Relaxed structures: Fe6PtPd

The amount of Ru in Fe6PtPd was varied, by putting it in place of one Fe atom (next to 8 Fe and 4 Pt) in cells of 32, 16 and 8 atoms. In each cell the atoms and the lattice relaxed.

Ru substituting for Fe (next to 8 Fe and 4 Pt) in Fe6PtPd (P4/mmm), 4.17% Ru, spin-polarized, relaxed in PBEsol (VASP):
{"group": "I4/mmm", "cell": {"a": 7.376, "c": 14.586}, "sites": [["Fe", "2a", 0, 0, 0], ["Fe", "4c", 0, 0.5, 0], ["Fe", "4d", 0, 0.5, 0.25], ["Fe", "4e", 0, 0, 0.2459], ["Fe", "16n", 0, 0.2468, 0.3745], ["Fe", "16n", 0, 0.2538, 0.125], ["Pd", "8f", 0.25, 0.25, 0.25], ["Pt", "8h", 0.2483, 0.2483, 0], ["Ru", "2b", 0, 0, 0.5]]}

Ru substituting for Fe (next to 8 Fe and 4 Pt) in Fe6PtPd (P4/mmm), 8.33% Ru, spin-polarized, relaxed in PBEsol (VASP):
{"group": "I4/mmm", "cell": {"a": 5.233, "c": 14.528}, "sites": [["Fe", "2a", 0, 0, 0], ["Fe", "4e", 0, 0, 0.2506], ["Fe", "16m", 0.2494, 0.2494, 0.1252], ["Pd", "4d", 0, 0.5, 0.25], ["Pt", "4c", 0, 0.5, 0], ["Ru", "2b", 0, 0, 0.5]]}

Ru substituting for Fe (next to 8 Fe and 4 Pt) in Fe6PtPd (P4/mmm), 16.7% Ru, spin-polarized, relaxed in PBEsol (VASP):
8
Lattice="3.7174 0 0 0 0 -3.7174 0 7.1874 0" pbc="T T T"
Fe 1.859 0 -1.859
Fe 0 1.791 -1.859
Ru 1.859 3.594 -1.859
Fe 0 5.396 -1.859
Pd 0 0 0
Fe 1.859 1.791 0
Pt 0 3.594 0
Fe 1.859 5.396 0
